Computed properties of Mn2AsCl (P4mm)

The starting structure is that of FeSe (P4/nmm), with Se replaced by equal parts of As and Cl and Fe replaced by Mn in one ordered arrangement.

How was it computed?
rev-vdW-DF2: plane-wave DFT (VASP), gave the structure

Computing times, on virtual CPUs of a shared server
Method | k-points | One run
rev-vdW-DF2 (VASP) | 9×9×4 | 3.2 min on 4 CPUs
One run is the wall time to compute the 8-atom cell from scratch, at fixed geometry with those k-points, plus any analysis of its bands, orbitals and charges, which differs between methods.

The density of states is a broadened average over interpolated bands, and can be 20% or more from the value at the Fermi level itself. The orbitals' densities at the program's own Fermi level add up to more than the rev-vdW-DF2 density of states. Two such values in three are over 10% too low, and some by half. The formation energy's elemental references include antiferromagnetic fcc Mn. Bulk Mn2AsCl was computed with one antiparallel order, which can lower its symmetry. At its relaxed geometry under rev-vdW-DF2, the parallel order ends about 375 meV per magnetic atom higher, and no other order was tried. The k-mesh alone can make changes of about 3% in the density of states, so its trend here is hardly resolved. A review of the runs doubts the density of states, as the average over energy may be centred away from the program's own Fermi level.

Where are the atoms?
The crystal is tetragonal (P4mm). Its 8-atom cell in fractional coordinates:
a, b, c = 3.902, 3.902, 10.659 Å; α, β, γ = 90°, 90°, 90°
Cl 0 0 0.3646
Cl 0 0 0.8646
Mn 0.5 0 0.9986
Mn 0 0.5 0.9986
Mn 0.5 0 0.4986
Mn 0 0.5 0.4986
As 0.5 0.5 0.1381
As 0.5 0.5 0.6381

What does the calculation predict?
Property | rev-vdW-DF2
Formation energy (eV/atom) | −0.160
Volume per atom (Å³) | 20.29
Density of states within 0.4 eV of E_F (states/eV per atom) | 0.37

It has no band gap in rev-vdW-DF2, and the states at the Fermi level are mainly Mn d.